Crystal record: La4B2O5 (C2/m)

La4B2O5 was modelled from La4B2N5 (C2/m) by replacing N by O.

How was it computed?
VASP relaxed the cell in PBEsol, with PBE PAW potentials (B, O, La), a 520 eV cutoff, Gaussian smearing of 0.1 eV. A copy was also relaxed with the machine-learned potential SevenNet-l3i5.

Computing times, on virtual CPUs of a shared Intel Xeon server
Method | k-points | One run
PBEsol (VASP) | 8×8×8 | 3.1 min on 8 CPUs
TPSS (VASP) | 8×8×8 | 42 min on 8 CPUs
SevenNet-l3i5 | n/a | 1.1 s on 1 CPU
One run is the wall time to compute the 11-atom cell from scratch, at fixed geometry with those k-points, plus any analysis of its bands, orbitals and charges, which differs between methods.

The density of states is a broadened average over interpolated bands, and can be 20% or more from the value at the Fermi level itself.

Where are the atoms?
data_La4B2O5
_symmetry_space_group_name_H-M 'C2/m'
_symmetry_Int_Tables_number 12
_cell_length_a 12.125
_cell_length_b 3.731
_cell_length_c 8.963
_cell_angle_alpha 90
_cell_angle_beta 130.1
_cell_angle_gamma 90
loop_
_atom_site_label
_atom_site_fract_x
_atom_site_fract_y
_atom_site_fract_z
B1 0.087 0 0.1033
O1 0.1312 0 0.2989
O2 0.2095 0 0.1055
O3 0 0.5 0.5
La1 0.1809 0 0.6104
La2 0.4384 0 0.1558

What is known of its stability?
At 0 K, SevenNet-l3i5 finds no imaginary vibration in a supercell of 44 atoms.

What does the calculation predict?
Method | Formation energy (eV/atom) | Volume per atom (Å³) | Bulk modulus (GPa) | Density of states within 0.4 eV of E_F (states/eV per atom)
PBEsol | −2.467 | 14.10 | n/a | 0.38
SevenNet-l3i5 | −2.486 | 14.53 | 108 | n/a

It has no band gap in PBEsol.